Orthorhombic Zr4Mo4Al3Ga from first principles

Zr4Mo4Al3Ga was derived from ZrNbGa (I4/mmm) by replacing 75% of the Ga by Al in an ordered pattern, then replacing Nb by Mo.

Method
PBEsol: plane-wave DFT, gave the structure
HSE12+SOC: hybrid DFT, relaxed for itself
PET-OMAD-S: machine-learned potential, relaxed for itself

Computing times, on virtual CPUs of a shared AMD EPYC server
Method | k-points | One run
PBEsol | 6×6×6 | 72 s on 1 CPU
r2SCAN | 6×6×6 | 78 s on 1 CPU
HSE12+SOC | 6×6×6 | 7.9 min on 16 CPUs
PET-OMAD-S | n/a | under 1 s on 1 CPU
One run is the wall time to compute the 12-atom cell from scratch, at fixed geometry with those k-points, plus any analysis of its bands, orbitals and charges, which differs between methods.

HSE12+SOC tends to make a metal's bands too wide and its moments too large, so a GGA is often nearer to measurement. HSE12 is a refit of the screened hybrid HSE06, with more exact exchange. The density of states is a broadened average over interpolated bands, and can be 20% or more from the value at the Fermi level itself.

Structure
The crystal is orthorhombic (Amm2). Its primitive cell in POSCAR format:
Zr4Mo4Al3Ga
1.0
-3.792 3.792 0
-3.7928 -3.7928 0
-1.8964 -1.8964 7.3791
Al Ga Zr Mo
3 1 4 4
Direct
0 0.6312 0.7376
0.5 0.1311 0.7379
0.5 0.8689 0.2622
0 0.3682 0.2636
0 0.8247 0.3506
0.5 0.3248 0.3504
0.5 0.6756 0.6487
0 0.1762 0.6476
0.7505 0.2501 0.0004
0.2495 0.7495 0.0004
0.2495 0.2501 0.0004
0.7505 0.7495 0.0004

Properties
Method | Formation energy (eV/atom) | Volume per atom (Å³) | Density of states within 0.4 eV of E_F (states/eV per atom)
PBEsol | −0.310 | 17.69 | 0.52
HSE12+SOC | n/a | 17.88 | 0.38
PET-OMAD-S | −0.285 | 17.73 | n/a

It has no band gap in PBEsol, and the states at the Fermi level are mainly Zr d and Mo d. It has none in HSE12+SOC either.

Stability
At 0 K, PBEsol finds a vibration that is very soft or unstable, though r2SCAN in a DFT program finds no imaginary vibration at the zone centre.